SnGe2S3 (P21/m)

This crystal was built from SnGe2Se3 (P21/m) by replacing Se by S.

The geometry is from r2SCAN+rVV10 (VASP, 520 eV cutoff) under symmetry constraints. Single-point runs followed with the hybrid HSE06 (VASP) and TASK (GPAW). Values from rev-vdW-DF2 (VASP) follow a separate relaxation.

Computing times, on virtual CPUs of a shared Intel Xeon server
Method | k-points | One run
r2SCAN+rVV10 (VASP) | 5×7×2 | not given
rev-vdW-DF2 (VASP) | 5×7×2 | not given
TASK (GPAW) | 5×7×2 | 5.4 min on 6 CPUs
HSE06 (VASP) | 3×4×1 | not given
One run is the wall time to compute the 12-atom cell from scratch, at fixed geometry with those k-points, plus any analysis of its bands, orbitals and charges, which differs between methods.

The formation energy's elemental references include the S8 molecule. TASK is a meta-GGA for band gaps, whose exchange depends strongly on the kinetic energy density, with LDA correlation.

Method | Band gap (eV) | Formation energy (eV/atom) | Volume per atom (Å³)
r2SCAN+rVV10 | 0.23 | −0.371 | 22.81
HSE06 | 0.44 | n/a | n/a
rev-vdW-DF2 | 0.17 | −0.416 | 22.88
TASK | 0.60 | n/a | n/a

The hybrid M08-HX in the program VASP has no result, as it failed a test of convergence.

The crystal is monoclinic, P21/m (No. 11), with a = 5.672 Å, b = 3.737 Å, c = 12.992 Å, β = 96.3°. Its sites are Ge 2e (0.490, 1/4, 0.0859), 2e (0.169, 1/4, 0.4259); S 2e (0.915, 1/4, 0.1090), 2e (0.753, 1/4, 0.4536), 2e (0.453, 3/4, 0.2048); Sn 2e (0.005, 3/4, 0.2442). Sn has 2 Ge at 3.07 and 4 S at 2.58 to 3.12 Å.